Cd2Si2BiAs3 (C2)

Cd2Si2BiAs3 was modelled from Cd2Sn2PAs3 (C2) by replacing P by Bi, then replacing Sn by Si.

How was it computed?
Structure relaxed by r2SCAN in a DFT program. Relaxed separately: the hybrid HSE06, PBEsol and the machine-learned potential PET-MAD-S 1.6.

Computing times, on virtual CPUs of a shared AMD EPYC server
Method | k-points | One run
r2SCAN | 7×7×7 | 3.1 min on 2 CPUs
PBEsol | 7×7×7 | 3.2 min on 1 CPU
r2SCAN+rVV10 | 7×7×7 | 2.4 min on 1 CPU
HSE06 | 7×7×7 | 2 min on 12 CPUs
PET-MAD-S 1.6 | n/a | under 1 s on 1 CPU
One run is the wall time to compute the 8-atom cell from scratch, at fixed geometry with those k-points, plus any analysis of its bands, orbitals and charges, which differs between methods.

Spin-orbit coupling is left out of the properties listed below, though the crystal holds Bi.

Where are the atoms?
The crystal is monoclinic (C2). Its primitive cell in POSCAR format:
Cd2Si2BiAs3
1.0
6.4857 -3.0096 -0.2372
6.4857 3.0096 -0.2372
-2.8522 0 5.4475
Bi As Cd Si
1 3 2 2
Direct
0.7356 0.2644 0.5
0.2913 0.7087 0
0.494 0.0017 0.7043
0.9983 0.506 0.2957
0.1633 0.1105 0.9127
0.8895 0.8367 0.0873
0.6223 0.6373 0.368
0.3627 0.3777 0.632

What is known of its stability?
At 0 K, r2SCAN finds no imaginary vibration at the zone centre.

What does the calculation predict?
Property | r2SCAN | HSE06 | PBEsol | PET-MAD-S 1.6
Band gap (eV) | 0.34 | 0.63 | 0.00 | n/a
Formation energy (eV/atom) | −0.077 | −0.081 | 0.012 | −0.071
Volume per atom (Å³) | 26.07 | 26.06 | 25.70 | 26.10
Bulk modulus (GPa) | n/a | n/a | n/a | 57
Harmonic-mean electron mass (m_e) | n/a | 0.050 | n/a | n/a
Harmonic-mean hole mass (m_e) | n/a | 0.10 | n/a | n/a
Highest TO phonon at Γ (cm⁻¹) | 365 | n/a | 362 | 361

In r2SCAN the valence edge is mainly As p and Bi p; the conduction edge is mainly Cd s, As s and Si s.